Relaxed structures: RuCo3Si8

In RuCo3Si8 at 4.5 GPa, every Co atom was replaced by Ni or Pd. Each began in the structure of RuCo3Si8, and the atoms and the lattice relaxed at 4.5 GPa within its symmetry.

RuCo3Si8 (C2/m), at 4.5 GPa, relaxed in PBEsol (GPAW):
{"group": "C2/m", "cell": {"a": 12.538, "b": 3.757, "c": 6.615, "beta": 98.03}, "sites": [["Co", "2a", 0, 0, 0], ["Co", "4i", 0.2449, 0.5, 0.2461], ["Ru", "2d", 0, 0.5, 0.5], ["Si", "4i", 0.0624, 0.5, 0.1727], ["Si", "4i", 0.0713, 0, 0.7031], ["Si", "4i", 0.1868, 0, 0.0621], ["Si", "4i", 0.1955, 0.5, 0.5703]]}

RuCo3Si8 (C2/m), at 4.5 GPa, relaxed in PBE (VASP):
{"group": "C2/m", "cell": {"a": 12.609, "b": 3.776, "c": 6.658, "beta": 97.96}, "sites": [["Co", "2a", 0, 0, 0], ["Co", "4i", 0.2447, 0.5, 0.2458], ["Ru", "2d", 0, 0.5, 0.5], ["Si", "4i", 0.0622, 0.5, 0.1722], ["Si", "4i", 0.0716, 0, 0.7035], ["Si", "4i", 0.1866, 0, 0.062], ["Si", "4i", 0.1957, 0.5, 0.5704]]}

RuCo3Si8 (C2/m), at 4.5 GPa, relaxed in revTPSS (VASP):
{"group": "C2/m", "cell": {"a": 12.459, "b": 3.738, "c": 6.613, "beta": 97.2}, "sites": [["Co", "2a", 0, 0, 0], ["Co", "4i", 0.2435, 0.5, 0.2461], ["Ru", "2d", 0, 0.5, 0.5], ["Si", "4i", 0.0616, 0.5, 0.1705], ["Si", "4i", 0.0725, 0, 0.7038], ["Si", "4i", 0.1868, 0, 0.0618], ["Si", "4i", 0.1964, 0.5, 0.5729]]}

RuNi3Si8 (C2/m), at 4.5 GPa, relaxed in PBEsol (GPAW):
{"group": "C2/m", "cell": {"a": 12.734, "b": 3.791, "c": 6.633, "beta": 99.84}, "sites": [["Ni", "2a", 0, 0, 0], ["Ni", "4i", 0.2462, 0.5, 0.2409], ["Ru", "2d", 0, 0.5, 0.5], ["Si", "4i", 0.0618, 0.5, 0.1801], ["Si", "4i", 0.0681, 0, 0.6995], ["Si", "4i", 0.184, 0, 0.0604], ["Si", "4i", 0.192, 0.5, 0.5639]]}

RuNi3Si8 (C2/m), at 4.5 GPa, relaxed in PBE (VASP):
{"group": "C2/m", "cell": {"a": 12.827, "b": 3.819, "c": 6.682, "beta": 99.88}, "sites": [["Ni", "2a", 0, 0, 0], ["Ni", "4i", 0.246, 0.5, 0.2406], ["Ru", "2d", 0, 0.5, 0.5], ["Si", "4i", 0.0616, 0.5, 0.1799], ["Si", "4i", 0.0682, 0, 0.6998], ["Si", "4i", 0.1838, 0, 0.0602], ["Si", "4i", 0.192, 0.5, 0.5638]]}

RuNi3Si8 (C2/m), at 4.5 GPa, relaxed in revTPSS (VASP):
{"group": "C2/m", "cell": {"a": 12.689, "b": 3.772, "c": 6.612, "beta": 99.68}, "sites": [["Ni", "2a", 0, 0, 0], ["Ni", "4i", 0.2461, 0.5, 0.2406], ["Ru", "2d", 0, 0.5, 0.5], ["Si", "4i", 0.0619, 0.5, 0.1792], ["Si", "4i", 0.0687, 0, 0.7007], ["Si", "4i", 0.1838, 0, 0.0603], ["Si", "4i", 0.1924, 0.5, 0.5642]]}

RuPd3Si8 (C2/m), at 4.5 GPa, relaxed in PBEsol (GPAW):
{"group": "C2/m", "cell": {"a": 13.32, "b": 4.02, "c": 6.884, "beta": 100.97}, "sites": [["Pd", "2a", 0, 0, 0], ["Pd", "4i", 0.2482, 0.5, 0.2473], ["Ru", "2d", 0, 0.5, 0.5], ["Si", "4i", 0.0594, 0.5, 0.1925], ["Si", "4i", 0.0613, 0, 0.6807], ["Si", "4i", 0.1845, 0.5, 0.5621], ["Si", "4i", 0.1854, 0, 0.0609]]}

RuPd3Si8 (C2/m), at 4.5 GPa, relaxed in PBE (VASP):
{"group": "C2/m", "cell": {"a": 13.439, "b": 4.064, "c": 6.916, "beta": 101.29}, "sites": [["Pd", "2a", 0, 0, 0], ["Pd", "4i", 0.2481, 0.5, 0.2475], ["Ru", "2d", 0, 0.5, 0.5], ["Si", "4i", 0.0594, 0.5, 0.1923], ["Si", "4i", 0.0613, 0, 0.6802], ["Si", "4i", 0.1844, 0.5, 0.5625], ["Si", "4i", 0.1854, 0, 0.061]]}

RuPd3Si8 (C2/m), at 4.5 GPa, relaxed in revTPSS (VASP):
{"group": "C2/m", "cell": {"a": 13.372, "b": 4.057, "c": 6.798, "beta": 102.62}, "sites": [["Pd", "2a", 0, 0, 0], ["Pd", "4i", 0.2472, 0.5, 0.2468], ["Ru", "2d", 0, 0.5, 0.5], ["Si", "4i", 0.0589, 0.5, 0.1919], ["Si", "4i", 0.0621, 0, 0.6817], ["Si", "4i", 0.1848, 0.5, 0.5632], ["Si", "4i", 0.1852, 0, 0.0601]]}
